Relaxed structures: SiGe

One point defect at a time was put into SiGe: Ge vacancy (site 1 of 8); Ge vacancy (site 5 of 8). The perfect cell has 32 atoms. Its lattice was held, and the atoms relaxed.

A neutral Ge vacancy (site 1 of 8) in SiGe (P21), 32-atom cell, relaxed in r2SCAN:
31
Lattice="0 -5.5499 0 -11.0986 0 0.0005 0.0017 0 -11.0992" pbc="T T T"
Si -6.91 -5.524 -11.079
Si -9.699 -2.799 -11.083
Si -8.3 -4.126 -9.729
Ge -2.765 -4.139 -9.723
Si -5.563 -1.416 -9.74
Ge -0.012 -1.412 -9.716
Ge -9.66 -5.511 -8.306
Si -1.366 -2.799 -8.298
Si -6.95 -2.749 -8.336
Ge -4.232 -0.02 -8.32
Si -8.193 -1.295 -6.952
Ge -5.791 -4.309 -6.867
Si -11.067 -4.12 -6.939
Ge -2.792 -1.434 -6.938
Ge -9.583 -2.746 -5.567
Ge -1.368 -5.52 -5.525
Ge -4.3 -2.807 -5.518
Ge -8.143 -4.334 -4.245
Si -11.044 -1.385 -4.155
Ge -5.688 -1.211 -4.189
Si -2.82 -4.154 -4.128
Si -4.167 -5.523 -2.753
Ge -6.904 -2.803 -2.759
Ge -1.402 -2.742 -2.797
Si -9.674 -0.021 -2.82
Ge -11.076 -4.183 -1.399
Ge -8.346 -1.375 -1.355
Si -2.803 -1.37 -1.387
Si -5.497 -4.171 -1.345
Si -4.168 -2.745 -0.013
Si -1.408 -0.023 -0.023

A neutral Ge vacancy (site 1 of 8) in SiGe (P21), 32-atom cell, relaxed in PBE:
31
Lattice="0 -5.6023 0 -11.2025 0 0.0003 0.0014 0 -11.2037" pbc="T T T"
Si -6.97 -5.572 -11.181
Si -9.785 -2.832 -11.185
Si -8.372 -4.16 -9.824
Ge -2.793 -4.176 -9.817
Si -5.622 -1.434 -9.835
Ge -0.014 -1.43 -9.81
Ge -9.745 -5.561 -8.386
Si -7.021 -2.771 -8.418
Si -1.375 -2.831 -8.374
Ge -4.285 -0.021 -8.397
Si -11.166 -4.152 -7.006
Ge -2.822 -1.456 -7.002
Si -8.245 -1.288 -7.015
Ge -5.894 -4.377 -6.912
Ge -1.379 -5.568 -5.573
Ge -9.659 -2.767 -5.625
Ge -4.359 -2.839 -5.563
Ge -8.185 -4.406 -4.309
Si -2.853 -4.192 -4.158
Si -11.138 -1.396 -4.194
Ge -5.764 -1.186 -4.238
Si -9.758 -0.023 -2.855
Si -4.203 -5.571 -2.77
Ge -6.96 -2.834 -2.785
Ge -1.417 -2.761 -2.824
Ge -11.176 -4.227 -1.415
Si -5.539 -4.211 -1.351
Ge -8.424 -1.387 -1.365
Si -2.836 -1.38 -1.398
Si -4.211 -2.764 -0.015
Si -1.426 -0.028 -0.027

A neutral Ge vacancy (site 5 of 8) in SiGe (P21), 32-atom cell, relaxed in r2SCAN:
31
Lattice="0 -5.5499 0 -11.0986 0 0.0005 0.0017 0 -11.0992" pbc="T T T"
Si -6.911 -5.53 -11.075
Si -9.688 -2.797 -11.075
Si -4.18 -2.745 -11.084
Si -1.427 -0.031 -11.089
Si -8.279 -4.155 -9.713
Ge -2.829 -4.165 -9.676
Si -5.573 -1.391 -9.686
Ge -0.015 -1.417 -9.714
Si -6.955 -2.758 -8.369
Ge -9.684 -5.531 -8.32
Si -1.394 -2.8 -8.323
Ge -4.349 -5.468 -8.175
Si -8.23 -1.378 -6.968
Si -0.014 -4.135 -6.945
Ge -2.826 -1.435 -6.941
Ge -6.735 -5.436 -5.746
Ge -4.244 -2.945 -5.605
Ge -9.692 -2.733 -5.572
Ge -1.378 -5.545 -5.519
Ge -8.276 -4.202 -4.219
Si -11.076 -1.376 -4.151
Ge -5.504 -1.37 -4.194
Si -2.803 -4.196 -4.138
Ge -6.917 -2.791 -2.758
Ge -1.413 -2.746 -2.779
Si -9.702 -0.026 -2.798
Si -4.131 -5.543 -2.73
Ge -11.089 -4.193 -1.37
Si -5.514 -4.172 -1.352
Ge -8.327 -1.369 -1.354
Si -2.807 -1.379 -1.355

A neutral Ge vacancy (site 5 of 8) in SiGe (P21), 32-atom cell, relaxed in PBE:
31
Lattice="0 -5.6023 0 -11.2025 0 0.0003 0.0014 0 -11.2037" pbc="T T T"
Si -6.969 -5.578 -11.177
Si -9.775 -2.829 -11.175
Si -4.219 -2.768 -11.193
Si -1.443 -0.039 -11.194
Si -8.35 -4.195 -9.809
Ge -2.858 -4.209 -9.77
Si -5.618 -1.403 -9.788
Ge -0.016 -1.437 -9.802
Si -7.022 -2.774 -8.469
Ge -9.766 -5.582 -8.395
Si -1.411 -2.833 -8.399
Ge -4.429 -5.493 -8.239
Si -0.018 -4.17 -7.01
Ge -2.881 -1.464 -7.011
Si -8.278 -1.381 -7.03
Ge -6.749 -5.445 -5.819
Ge -4.329 -3.029 -5.671
Ge -9.776 -2.75 -5.628
Ge -1.402 -0.001 -5.569
Ge -8.352 -4.25 -4.258
Si -2.836 -4.238 -4.17
Si -11.178 -1.386 -4.191
Ge -5.541 -1.38 -4.229
Ge -6.978 -2.82 -2.778
Ge -1.43 -2.768 -2.807
Si -9.796 -0.032 -2.826
Si -4.162 -5.592 -2.744
Ge -11.193 -4.237 -1.382
Si -5.557 -4.213 -1.36
Ge -8.407 -1.378 -1.359
Si -2.836 -1.39 -1.363
